Relaxed structures: Sc4AsSbBi2

In Sc4AsSbBi2, every Sc atom was replaced by Al, Ti or Y. Each began in the structure of Sc4AsSbBi2, and the atoms and the lattice relaxed within its symmetry.

Sc4AsSbBi2 (P2/m), relaxed in HSE06 (our DFT code):
{"group": "P2/m", "cell": {"a": 7.14, "b": 4.101, "c": 7.175, "beta": 109.21}, "sites": [["As", "1g", 0.5, 0, 0.5], ["Bi", "1a", 0, 0, 0], ["Bi", "1e", 0.5, 0.5, 0], ["Sb", "1f", 0, 0.5, 0.5], ["Sc", "2m", 0.2555, 0, 0.7361], ["Sc", "2n", 0.2659, 0.5, 0.2698]]}

Sc4AsSbBi2 (P2/m), relaxed in LDA (CP2K):
{"group": "P2/m", "cell": {"a": 6.99, "b": 4.018, "c": 7.038, "beta": 109.15}, "sites": [["As", "1g", 0.5, 0, 0.5], ["Bi", "1a", 0, 0, 0], ["Bi", "1e", 0.5, 0.5, 0], ["Sb", "1f", 0, 0.5, 0.5], ["Sc", "2m", 0.2561, 0, 0.735], ["Sc", "2n", 0.2675, 0.5, 0.2716]]}

Al4AsSbBi2 (P2/m), relaxed in HSE06 (our DFT code):
{"group": "P2/m", "cell": {"a": 6.806, "b": 3.938, "c": 7.28, "beta": 108.12}, "sites": [["Al", "2m", 0.2544, 0, 0.7223], ["Al", "2n", 0.2734, 0.5, 0.2863], ["As", "1g", 0.5, 0, 0.5], ["Bi", "1a", 0, 0, 0], ["Bi", "1e", 0.5, 0.5, 0], ["Sb", "1f", 0, 0.5, 0.5]]}

Al4AsSbBi2 (P2/m), relaxed in LDA (CP2K):
{"group": "P2/m", "cell": {"a": 6.775, "b": 3.893, "c": 7.192, "beta": 108.27}, "sites": [["Al", "2m", 0.2548, 0, 0.7244], ["Al", "2n", 0.2733, 0.5, 0.2855], ["As", "1g", 0.5, 0, 0.5], ["Bi", "1a", 0, 0, 0], ["Bi", "1e", 0.5, 0.5, 0], ["Sb", "1f", 0, 0.5, 0.5]]}

Ti4AsSbBi2 (P2/m), relaxed in PBEsol (our DFT code):
{"group": "P2/m", "cell": {"a": 6.747, "b": 3.813, "c": 6.845, "beta": 108.99}, "sites": [["As", "1g", 0.5, 0, 0.5], ["Bi", "1a", 0, 0, 0], ["Bi", "1e", 0.5, 0.5, 0], ["Sb", "1f", 0, 0.5, 0.5], ["Ti", "2m", 0.2686, 0, 0.7141], ["Ti", "2n", 0.287, 0.5, 0.2946]]}

Ti4AsSbBi2 (P2/m), relaxed in HSE06 (our DFT code):
{"group": "P2/m", "cell": {"a": 6.789, "b": 3.834, "c": 6.847, "beta": 109.32}, "sites": [["As", "1g", 0.5, 0, 0.5], ["Bi", "1a", 0, 0, 0], ["Bi", "1e", 0.5, 0.5, 0], ["Sb", "1f", 0, 0.5, 0.5], ["Ti", "2m", 0.272, 0, 0.713], ["Ti", "2n", 0.2871, 0.5, 0.2953]]}

Ti4AsSbBi2 (P2/m), relaxed in LDA (CP2K):
{"group": "P2/m", "cell": {"a": 6.694, "b": 3.79, "c": 6.775, "beta": 109.09}, "sites": [["As", "1g", 0.5, 0, 0.5], ["Bi", "1a", 0, 0, 0], ["Bi", "1e", 0.5, 0.5, 0], ["Sb", "1f", 0, 0.5, 0.5], ["Ti", "2m", 0.2682, 0, 0.7154], ["Ti", "2n", 0.286, 0.5, 0.2933]]}

Y4AsSbBi2 (P2/m), relaxed in PBEsol (our DFT code):
{"group": "P2/m", "cell": {"a": 7.444, "b": 4.287, "c": 7.482, "beta": 109.27}, "sites": [["As", "1g", 0.5, 0, 0.5], ["Bi", "1a", 0, 0, 0], ["Bi", "1e", 0.5, 0.5, 0], ["Sb", "1f", 0, 0.5, 0.5], ["Y", "2m", 0.2547, 0, 0.7376], ["Y", "2n", 0.2641, 0.5, 0.2678]]}

Y4AsSbBi2 (P2/m), relaxed in HSE06 (our DFT code):
{"group": "P2/m", "cell": {"a": 7.537, "b": 4.335, "c": 7.557, "beta": 109.28}, "sites": [["As", "1g", 0.5, 0, 0.5], ["Bi", "1a", 0, 0, 0], ["Bi", "1e", 0.5, 0.5, 0], ["Sb", "1f", 0, 0.5, 0.5], ["Y", "2m", 0.2544, 0, 0.739], ["Y", "2n", 0.263, 0.5, 0.266]]}

Y4AsSbBi2 (P2/m), relaxed in LDA (CP2K):
{"group": "P2/m", "cell": {"a": 7.365, "b": 4.242, "c": 7.395, "beta": 109.3}, "sites": [["As", "1g", 0.5, 0, 0.5], ["Bi", "1a", 0, 0, 0], ["Bi", "1e", 0.5, 0.5, 0], ["Sb", "1f", 0, 0.5, 0.5], ["Y", "2m", 0.2549, 0, 0.7384], ["Y", "2n", 0.2638, 0.5, 0.267]]}

Y4AsSbBi2 (P2/m), held on the lattice of Sc4AsSbBi2, relaxed in r2SCAN (our DFT code):
{"group": "P2/m", "cell": {"a": 7.149, "b": 4.115, "c": 7.189, "beta": 109.25}, "sites": [["As", "1g", 0.5, 0, 0.5], ["Bi", "1a", 0, 0, 0], ["Bi", "1e", 0.5, 0.5, 0], ["Sb", "1f", 0, 0.5, 0.5], ["Y", "2m", 0.2546, 0, 0.7388], ["Y", "2n", 0.2637, 0.5, 0.2668]]}

Y4AsSbBi2 (P2/m), held on the lattice of Sc4AsSbBi2, relaxed in PBEsol (our DFT code):
{"group": "P2/m", "cell": {"a": 7.058, "b": 4.055, "c": 7.119, "beta": 109.1}, "sites": [["As", "1g", 0.5, 0, 0.5], ["Bi", "1a", 0, 0, 0], ["Bi", "1e", 0.5, 0.5, 0], ["Sb", "1f", 0, 0.5, 0.5], ["Y", "2m", 0.2546, 0, 0.738], ["Y", "2n", 0.2645, 0.5, 0.268]]}

Y4AsSbBi2 (P2/m), held on the lattice of Sc4AsSbBi2, relaxed in HSE06 (our DFT code):
{"group": "P2/m", "cell": {"a": 7.139, "b": 4.101, "c": 7.175, "beta": 109.22}, "sites": [["As", "1g", 0.5, 0, 0.5], ["Bi", "1a", 0, 0, 0], ["Bi", "1e", 0.5, 0.5, 0], ["Sb", "1f", 0, 0.5, 0.5], ["Y", "2m", 0.2546, 0, 0.7389], ["Y", "2n", 0.2636, 0.5, 0.2667]]}

Y4AsSbBi2 (P2/m), held on the lattice of Sc4AsSbBi2, relaxed in LDA (CP2K):
{"group": "P2/m", "cell": {"a": 6.99, "b": 4.018, "c": 7.038, "beta": 109.15}, "sites": [["As", "1g", 0.5, 0, 0.5], ["Bi", "1a", 0, 0, 0], ["Bi", "1e", 0.5, 0.5, 0], ["Sb", "1f", 0, 0.5, 0.5], ["Y", "2m", 0.2547, 0, 0.7386], ["Y", "2n", 0.2641, 0.5, 0.2673]]}
